Relaxed structures: Pt12AgZn3

One point defect at a time was put into Pt12AgZn3: Ag-on-Zn antisite (site 1 of 2); Pt vacancy (site 4 of 5); Pt vacancy (site 5 of 5). The perfect cell has 32 atoms. Its lattice was held, and the atoms relaxed.

A neutral Ag-on-Zn antisite (site 1 of 2) in Pt12AgZn3 (P4/mmm), 32-atom cell, relaxed in r2SCAN:
{"group": "I4/mmm", "cell": {"a": 5.54, "c": 31.242}, "sites": [["Ag", "2b", 0, 0, 0.5], ["Ag", "4e", 0, 0, 0.2499], ["Pt", "4c", 0, 0.5, 0], ["Pt", "4d", 0, 0.5, 0.25], ["Pt", "8g", 0, 0.5, 0.1243], ["Pt", "16m", 0.2469, 0.2469, 0.0632], ["Pt", "16m", 0.2496, 0.2496, 0.3148], ["Zn", "2a", 0, 0, 0], ["Zn", "4e", 0, 0, 0.1249], ["Zn", "4e", 0, 0, 0.3762]]}

A neutral Ag-on-Zn antisite (site 1 of 2) in Pt12AgZn3 (P4/mmm), 32-atom cell, relaxed in PBEsol:
{"group": "I4/mmm", "cell": {"a": 5.508, "c": 31.069}, "sites": [["Ag", "2b", 0, 0, 0.5], ["Ag", "4e", 0, 0, 0.2499], ["Pt", "4c", 0, 0.5, 0], ["Pt", "4d", 0, 0.5, 0.25], ["Pt", "8g", 0, 0.5, 0.1244], ["Pt", "16m", 0.2473, 0.2473, 0.0632], ["Pt", "16m", 0.2497, 0.2497, 0.3146], ["Zn", "2a", 0, 0, 0], ["Zn", "4e", 0, 0, 0.1248], ["Zn", "4e", 0, 0, 0.3761]]}

A neutral Pt vacancy (site 4 of 5) in Pt12AgZn3 (P4/mmm), 32-atom cell, relaxed in r2SCAN:
31
Lattice="3.9172 3.9172 0 3.9172 -3.9172 0 0 3.9172 -15.6209" pbc="T T T"
Pt 3.917 3.995 -15.591
Pt 3.917 7.756 -15.591
Ag 2.077 1.959 -15.525
Ag 5.757 1.959 -15.525
Pt 1.959 3.917 -13.582
Pt 5.876 3.917 -13.582
Pt 3.917 5.876 -13.583
Pt 3.917 0.008 -11.719
Zn 2.033 1.959 -11.749
Zn 5.802 1.959 -11.749
Pt 3.917 3.909 -11.719
Pt 3.917 1.959 -9.79
Pt 1.959 3.917 -9.777
Pt 5.876 3.917 -9.777
Pt 3.917 5.876 -9.75
Pt 3.917 -0.003 -7.823
Zn 1.959 1.959 -7.833
Zn 5.875 1.959 -7.833
Pt 3.917 3.92 -7.823
Pt 3.917 -1.959 -5.862
Pt 1.959 0 -5.878
Pt 5.876 0 -5.878
Pt 3.917 1.959 -5.9
Pt 3.917 0.011 -3.939
Zn 1.958 1.959 -3.93
Zn 5.877 1.959 -3.93
Pt 3.917 3.906 -3.939
Pt 3.917 -1.959 -1.999
Pt 1.959 0 -1.994
Pt 5.876 0 -1.994
Pt 3.917 1.959 -2.019

A neutral Pt vacancy (site 4 of 5) in Pt12AgZn3 (P4/mmm), 32-atom cell, relaxed in PBEsol:
31
Lattice="3.8948 3.8948 0 3.8948 -3.8948 0 0 3.8948 -15.5346" pbc="T T T"
Pt 3.895 3.964 -15.505
Pt 3.895 7.72 -15.505
Ag 2.055 1.947 -15.445
Ag 5.735 1.947 -15.445
Pt 1.947 3.895 -13.518
Pt 5.842 3.895 -13.518
Pt 3.895 5.842 -13.515
Pt 3.895 0.009 -11.658
Zn 2.018 1.947 -11.685
Zn 5.771 1.947 -11.685
Pt 3.895 3.886 -11.658
Pt 3.895 1.947 -9.732
Pt 1.947 3.895 -9.724
Pt 5.842 3.895 -9.724
Pt 3.895 5.842 -9.707
Pt 3.895 -0.005 -7.781
Zn 1.948 1.947 -7.788
Zn 5.842 1.947 -7.788
Pt 3.895 3.9 -7.781
Pt 3.895 1.947 -5.863
Pt 3.895 -1.947 -5.829
Pt 1.947 0 -5.843
Pt 5.842 0 -5.843
Pt 3.895 0.01 -3.911
Zn 1.946 1.947 -3.906
Zn 5.843 1.947 -3.906
Pt 3.895 3.885 -3.911
Pt 3.895 -1.947 -1.979
Pt 1.947 0 -1.975
Pt 5.842 0 -1.975
Pt 3.895 1.947 -1.997

A neutral Pt vacancy (site 5 of 5) in Pt12AgZn3 (P4/mmm), 32-atom cell, relaxed in r2SCAN:
31
Lattice="3.9172 3.9172 0 3.9172 -3.9172 0 0 3.9172 -15.6209" pbc="T T T"
Ag 1.963 1.959 -15.6
Ag 5.871 1.959 -15.6
Pt 3.917 3.925 -15.614
Pt 3.917 7.826 -15.614
Pt 3.917 5.876 -13.573
Pt 3.917 1.959 -13.542
Pt 1.959 3.917 -13.548
Pt 5.876 3.917 -13.548
Pt 3.917 0.022 -11.612
Zn 2.01 1.959 -11.604
Zn 5.824 1.959 -11.604
Pt 3.917 3.895 -11.612
Pt 1.959 3.917 -9.74
Pt 5.876 3.917 -9.74
Pt 3.917 5.876 -9.74
Pt 3.917 0.01 -7.859
Zn 2.026 1.959 -7.882
Zn 5.809 1.959 -7.882
Pt 3.917 3.907 -7.859
Pt 3.917 -1.959 -5.888
Pt 1.959 0 -5.912
Pt 5.876 0 -5.912
Pt 3.917 1.959 -5.926
Pt 3.917 -0.002 -3.966
Zn 1.96 1.959 -3.971
Zn 5.875 1.959 -3.971
Pt 3.917 3.92 -3.966
Pt 3.917 1.959 -2.053
Pt 3.917 -1.959 -2.019
Pt 1.959 0 -2.037
Pt 5.876 0 -2.037

A neutral Pt vacancy (site 5 of 5) in Pt12AgZn3 (P4/mmm), 32-atom cell, relaxed in PBEsol:
31
Lattice="3.8948 3.8948 0 3.8948 -3.8948 0 0 3.8948 -15.5346" pbc="T T T"
Ag 1.951 1.947 -15.515
Ag 5.839 1.947 -15.515
Pt 3.895 3.903 -15.526
Pt 3.895 7.782 -15.526
Pt 3.895 1.947 -13.481
Pt 1.947 3.895 -13.484
Pt 5.842 3.895 -13.484
Pt 3.895 5.842 -13.5
Pt 3.895 0.019 -11.557
Pt 3.895 3.875 -11.557
Zn 2 1.947 -11.544
Zn 5.79 1.947 -11.544
Pt 1.947 3.895 -9.689
Pt 5.842 3.895 -9.689
Pt 3.895 5.842 -9.689
Pt 3.895 0.01 -7.813
Zn 2.013 1.947 -7.838
Zn 5.777 1.947 -7.838
Pt 3.895 3.885 -7.813
Pt 3.895 -1.947 -5.861
Pt 1.947 0 -5.876
Pt 5.842 0 -5.876
Pt 3.895 1.947 -5.884
Pt 3.895 -0.005 -3.94
Zn 1.948 1.947 -3.945
Zn 5.841 1.947 -3.945
Pt 3.895 3.9 -3.94
Pt 3.895 -1.947 -2
Pt 1.947 0 -2.017
Pt 5.842 0 -2.017
Pt 3.895 1.947 -2.031
